Computed properties of Ba2Ag3Se2Te2 (I4/mmm)

Ba2Ag3Se2Te2 was modelled from Ba2Ag3Se2S2 (I4/mmm) by replacing S by Te.

Method
r2SCAN: meta-GGA DFT (VASP), gave the structure
PBEsol: plane-wave DFT (Quantum ESPRESSO), relaxed for itself
PET-MAD-S 1.6: machine-learned potential, relaxed for itself

Computing times, on virtual CPUs of a shared Intel Xeon server
Method | k-points | One run
r2SCAN (VASP) | 7×7×7 | not given
r2SCAN (GPAW) | 7×7×7 | 11 min on 8 CPUs
PBEsol (Quantum ESPRESSO) | 7×7×7 | not given
HSE06 (VASP) | 6×6×6 | not given
PET-MAD-S 1.6 | n/a | under 1 s on 1 CPU
One run is the wall time to compute the 9-atom cell from scratch, at fixed geometry with those k-points, plus any analysis of its bands, orbitals and charges, which differs between methods. HSE06 (VASP) takes its exact exchange from every second k-point along each axis.

A machine-learned potential finds that this structure, once disturbed, distorts and gains at least 161 meV per atom. The density of states is a broadened average over interpolated bands, and can be 20% or more from the value at the Fermi level itself.

Properties
Property | r2SCAN | PBEsol | PET-MAD-S 1.6
Formation energy (eV/atom) | −0.889 | −0.707 | −0.895
Volume per atom (Å³) | 30.19 | 28.92 | 30.10
Density of states at E_F (states/eV per atom) | 0.13 | 0.13 | n/a

It has no band gap in r2SCAN, and the states at the Fermi level are mainly Te p. It has none in HSE06 either.

Stability
At 0 K, PET-MAD-S 1.6 finds it unstable, with imaginary vibration at the zone centre (down to 63i cm⁻¹).

Structure
data_Ba2Ag3Se2Te2
_symmetry_space_group_name_H-M 'I4/mmm'
_symmetry_Int_Tables_number 139
_cell_length_a 5.369
_cell_length_b 5.369
_cell_length_c 18.85
_cell_angle_alpha 90
_cell_angle_beta 90
_cell_angle_gamma 90
loop_
_atom_site_label
_atom_site_fract_x
_atom_site_fract_y
_atom_site_fract_z
Te1 0 0.5 0
Se1 0 0 0.2005
Ag1 0 0 0
Ag2 0 0.5 0.25
Ba1 0 0 0.378